Relaxed structures from a DFT study of interstitial Ti in RuSi (P213)

They can include metastable forms and reference structures, such as a clean host or a free molecule. Learned potentials proposed many of the starting structures, and made any amorphous part.

A periodic cell (Ru36Si36Ti, charge +3, net moment 1 μB), relaxed in DD-RSH-CAM:
73
Lattice="0 -4.7051 -9.4102 -9.4102 0 4.7051 -4.7051 9.4102 0" pbc="T T T"
Ru -5.192 2.952 -7.717
Si -2.728 -2.734 -7.491
Si -2.68 1.667 -7.246
Si -5.116 0.424 -6.657
Si -5.1 5.164 -6.65
Si -5.1 -4.22 -6.64
Ru -7.612 -0.365 -6.579
Ru -2.907 -0.574 -6.466
Ru -7.55 4.179 -6.544
Ru -6.654 -2.622 -5.445
Ru -1.724 -2.878 -5.291
Ru -11.168 1.81 -5.267
Ru -6.417 1.854 -5.308
Si -9.002 -1.777 -5.158
Si -4.295 -1.977 -5.121
Si -8.98 2.844 -5.112
Si -4.226 2.765 -5.095
Si -6.413 4.252 -4.407
Si -11.311 -0.39 -4.329
Si -1.944 -0.407 -4.271
Si -6.611 -0.343 -4.32
Ru -8.793 0.648 -4.156
Ti -10.808 5.063 -4.151
Ru -8.526 5.173 -4.158
Ru -8.841 -3.994 -4.119
Ru -4.129 0.561 -4.123
Ru -4.111 5.296 -4.137
Si -12.431 3.39 -3.974
Ru -5.251 -1.856 -2.921
Ru -9.963 -1.705 -2.913
Ru -5.225 2.898 -2.909
Ru -5.248 7.637 -2.94
Si -7.434 1.977 -2.764
Si -2.743 1.961 -2.754
Ru -9.941 2.914 -2.85
Si -7.454 6.698 -2.762
Si -7.531 -2.62 -2.731
Si -5.137 5.06 -1.966
Si -5.108 0.399 -1.942
Si -9.744 0.462 -1.927
Ru -7.578 -0.492 -1.787
Ru -2.89 -0.532 -1.781
Ru -12.291 4.174 -1.757
Ru -2.889 4.174 -1.795
Si -9.699 5.142 -1.819
Ru -7.563 4.135 -1.745
Si -4.452 7.268 -0.759
Ru -6.446 1.802 -0.563
Ru -1.758 1.844 -0.566
Ru -11.205 6.542 -0.552
Ru -6.54 6.482 -0.592
Ru -11.157 1.778 -0.482
Si -8.958 -1.892 -0.416
Si -8.963 2.772 -0.412
Si -4.253 2.787 -0.421
Si -9.007 7.533 -0.411
Si -6.618 -0.369 0.431
Si -11.317 4.342 0.443
Si -6.646 4.324 0.433
Si -6.623 9.048 0.396
Ru -8.863 5.334 0.532
Ru -8.807 0.582 0.584
Ru -4.109 0.597 0.566
Ru -4.105 5.284 0.552
Si -7.487 2.082 1.808
Ru -9.942 2.959 1.783
Ru -5.236 2.964 1.752
Ru -9.96 7.677 1.801
Si -12.133 6.695 1.919
Si -7.442 6.698 1.902
Si -9.809 5.177 2.728
Si -9.782 0.465 2.774
Ru -12.305 8.897 3.01

A periodic cell (Ru36Si36Ti, charge +3, net moment 1 μB), relaxed in DD-RSH-CAM:
73
Lattice="0 -4.7051 -9.4102 -9.4102 0 4.7051 -4.7051 9.4102 0" pbc="T T T"
Ru -5.393 2.965 -7.621
Si -2.734 -2.715 -7.498
Si -5.118 -4.23 -6.694
Si -5.097 0.489 -6.671
Si -5.112 5.161 -6.64
Ru -7.593 -0.467 -6.522
Ru -2.857 -0.527 -6.513
Ru -7.622 4.203 -6.487
Ru -1.76 -2.869 -5.318
Ru -6.41 -2.717 -5.33
Ru -6.462 1.852 -5.264
Ru -11.108 1.861 -5.193
Si -8.952 -1.847 -5.124
Si -4.236 -1.832 -5.1
Si -8.914 2.793 -5.087
Si -4.261 2.803 -5.111
Si -11.301 -0.389 -4.314
Si -6.582 -0.362 -4.309
Si -1.941 -0.376 -4.293
Si -6.554 4.324 -4.321
Ti -10.964 4.586 -4.282
Ru -4.11 0.616 -4.151
Ru -8.71 5.316 -4.155
Ru -4.106 5.294 -4.156
Ru -8.862 -4.081 -4.148
Ru -8.765 0.59 -4.115
Si -12.745 3.125 -3.907
Ru -5.283 7.644 -3.022
Ru -5.212 -1.764 -2.89
Ru -9.931 -1.739 -2.92
Ru -5.218 2.94 -2.915
Si -7.436 -2.702 -2.81
Si -7.406 1.973 -2.757
Ru -9.808 2.89 -2.817
Si -7.478 6.735 -2.788
Si -2.743 2.006 -2.749
Si -11.797 1.615 -2.609
Si -5.12 5.119 -1.96
Si -9.677 0.408 -1.865
Si -5.079 0.443 -1.941
Si -9.726 5.155 -1.902
Ru -7.544 -0.543 -1.769
Ru -2.879 -0.491 -1.784
Ru -12.272 4.108 -1.829
Ru -7.547 4.172 -1.766
Ru -2.88 4.229 -1.77
Si -4.693 7.568 -0.842
Ru -6.445 1.822 -0.572
Ru -1.753 1.852 -0.56
Ru -11.187 6.495 -0.589
Ru -6.591 6.494 -0.603
Si -8.943 -1.932 -0.455
Ru -11.119 1.792 -0.469
Si -8.92 2.813 -0.369
Si -4.261 2.822 -0.434
Si -9.004 7.511 -0.429
Si -6.605 -0.37 0.424
Si -11.318 4.312 0.41
Si -6.639 4.333 0.424
Si -6.682 9.085 0.427
Ru -8.852 5.29 0.547
Ru -4.114 5.452 0.544
Ru -8.776 0.614 0.586
Ru -4.126 0.625 0.559
Ru -5.216 3.016 1.731
Ru -9.943 2.966 1.809
Ru -9.956 7.641 1.773
Si -7.411 2.038 1.899
Si -12.126 6.652 1.946
Si -7.546 6.685 1.962
Si -9.793 0.503 2.726
Si -9.791 5.164 2.761
Ru -12.279 8.853 2.936
